Relaxed structures: In2GaSb3

Biaxial strain was applied to In2GaSb3 in the (010) plane. Positive strain is tensile. Indices refer to the conventional cell of the ordered crystal (Cc). The atoms and the rest of the lattice relaxed, so that the only stress is the imposed one.

In2GaSb3 (Cc), relaxed in r2SCAN (VASP):
{"group": "Cc", "cell": {"a": 13.563, "b": 7.831, "c": 8.697, "beta": 121.11}, "sites": [["Ga", "4a", 0.0826, 0.4218, 0.997], ["In", "4a", 0.249, 0.085, 0.4895], ["In", "4a", 0.4161, 0.415, 0.0052], ["Sb", "4a", 0.1214, 0.0987, 0.1094], ["Sb", "4a", 0.2832, 0.4205, 0.6254], ["Sb", "4a", 0.4676, 0.0737, 0.1336]]}

In2GaSb3 (Cc), -1% biaxial strain in the (010) plane, relaxed in r2SCAN (VASP):
{"group": "Cc", "cell": {"a": 13.428, "b": 7.882, "c": 8.61, "beta": 121.11}, "sites": [["Ga", "4a", 0.0826, 0.4228, 0.9969], ["In", "4a", 0.249, 0.0846, 0.4898], ["In", "4a", 0.4167, 0.4157, 0.0066], ["Sb", "4a", 0.1212, 0.1016, 0.1084], ["Sb", "4a", 0.2831, 0.4179, 0.6253], ["Sb", "4a", 0.4674, 0.076, 0.1329]]}

In2GaSb3 (Cc), -1% biaxial strain in the (010) plane, relaxed in PBE (VASP):
{"group": "Cc", "cell": {"a": 13.598, "b": 7.984, "c": 8.718, "beta": 121.14}, "sites": [["Ga", "4a", 0.0827, 0.4217, 0.9971], ["In", "4a", 0.249, 0.0854, 0.4899], ["In", "4a", 0.4167, 0.4148, 0.0065], ["Sb", "4a", 0.1212, 0.1004, 0.1086], ["Sb", "4a", 0.2833, 0.4185, 0.6252], ["Sb", "4a", 0.4671, 0.0756, 0.1327]]}

In2GaSb3 (Cc), -0.5% biaxial strain in the (010) plane, relaxed in r2SCAN (VASP):
{"group": "Cc", "cell": {"a": 13.496, "b": 7.857, "c": 8.654, "beta": 121.11}, "sites": [["Ga", "4a", 0.0826, 0.4223, 0.9969], ["In", "4a", 0.249, 0.0847, 0.4897], ["In", "4a", 0.4164, 0.4154, 0.0059], ["Sb", "4a", 0.1213, 0.1003, 0.109], ["Sb", "4a", 0.2831, 0.4192, 0.6253], ["Sb", "4a", 0.4675, 0.0748, 0.1332]]}

In2GaSb3 (Cc), -0.5% biaxial strain in the (010) plane, relaxed in PBE (VASP):
{"group": "Cc", "cell": {"a": 13.667, "b": 7.958, "c": 8.762, "beta": 121.14}, "sites": [["Ga", "4a", 0.0827, 0.4213, 0.9971], ["In", "4a", 0.249, 0.0856, 0.4897], ["In", "4a", 0.4164, 0.4146, 0.0057], ["Sb", "4a", 0.1213, 0.0991, 0.1091], ["Sb", "4a", 0.2834, 0.4197, 0.6253], ["Sb", "4a", 0.4673, 0.0746, 0.1331]]}

In2GaSb3 (Cc), +0.5% biaxial strain in the (010) plane, relaxed in r2SCAN (VASP):
{"group": "Cc", "cell": {"a": 13.631, "b": 7.807, "c": 8.741, "beta": 121.11}, "sites": [["Ga", "4a", 0.4174, 0.0785, 0.503], ["In", "4a", 0.0842, 0.0851, 0.4956], ["In", "4a", 0.251, 0.415, 0.0106], ["Sb", "4a", 0.0323, 0.4272, 0.366], ["Sb", "4a", 0.2167, 0.0784, 0.8747], ["Sb", "4a", 0.3785, 0.4025, 0.3901]]}

In2GaSb3 (Cc), +0.5% biaxial strain in the (010) plane, relaxed in PBE (VASP):
{"group": "Cc", "cell": {"a": 13.804, "b": 7.901, "c": 8.85, "beta": 121.14}, "sites": [["Ga", "4a", 0.4174, 0.0786, 0.5029], ["In", "4a", 0.0842, 0.0852, 0.4957], ["In", "4a", 0.251, 0.4149, 0.0107], ["Sb", "4a", 0.0325, 0.4272, 0.3662], ["Sb", "4a", 0.2165, 0.0783, 0.8747], ["Sb", "4a", 0.3784, 0.4032, 0.3899]]}

In2GaSb3 (Cc), +1% biaxial strain in the (010) plane, relaxed in r2SCAN (VASP):
{"group": "Cc", "cell": {"a": 13.699, "b": 7.784, "c": 8.784, "beta": 121.11}, "sites": [["Ga", "4a", 0.4175, 0.0785, 0.5029], ["In", "4a", 0.0845, 0.0851, 0.4964], ["In", "4a", 0.251, 0.4152, 0.0109], ["Sb", "4a", 0.0321, 0.428, 0.3655], ["Sb", "4a", 0.2167, 0.0775, 0.8746], ["Sb", "4a", 0.3783, 0.4037, 0.3896]]}

In2GaSb3 (Cc), +1% biaxial strain in the (010) plane, relaxed in PBE (VASP):
{"group": "Cc", "cell": {"a": 13.873, "b": 7.877, "c": 8.894, "beta": 121.14}, "sites": [["Ga", "4a", 0.4174, 0.0788, 0.5028], ["In", "4a", 0.0845, 0.0853, 0.4964], ["In", "4a", 0.251, 0.4149, 0.0108], ["Sb", "4a", 0.0324, 0.4281, 0.3659], ["Sb", "4a", 0.2165, 0.0773, 0.8747], ["Sb", "4a", 0.3783, 0.4043, 0.3895]]}

In2GaSb3 (Cc), +1% biaxial strain in the (010) plane, other dimensions held, relaxed in r2SCAN (VASP):
{"group": "Cc", "cell": {"a": 13.699, "b": 7.831, "c": 8.784, "beta": 121.11}, "sites": [["Ga", "4a", 0.4174, 0.0785, 0.5028], ["In", "4a", 0.0843, 0.0851, 0.4963], ["In", "4a", 0.251, 0.4151, 0.0104], ["Sb", "4a", 0.0323, 0.4272, 0.3659], ["Sb", "4a", 0.2167, 0.0781, 0.875], ["Sb", "4a", 0.3784, 0.4029, 0.3896]]}

In2GaSb3 (Cc), +1% biaxial strain in the (010) plane, other dimensions held, relaxed in PBE (VASP):
{"group": "Cc", "cell": {"a": 13.873, "b": 7.929, "c": 8.894, "beta": 121.14}, "sites": [["Ga", "4a", 0.4173, 0.0788, 0.5027], ["In", "4a", 0.0843, 0.0851, 0.4963], ["In", "4a", 0.251, 0.415, 0.0103], ["Sb", "4a", 0.0325, 0.4271, 0.3663], ["Sb", "4a", 0.2165, 0.0781, 0.875], ["Sb", "4a", 0.3783, 0.4034, 0.3894]]}
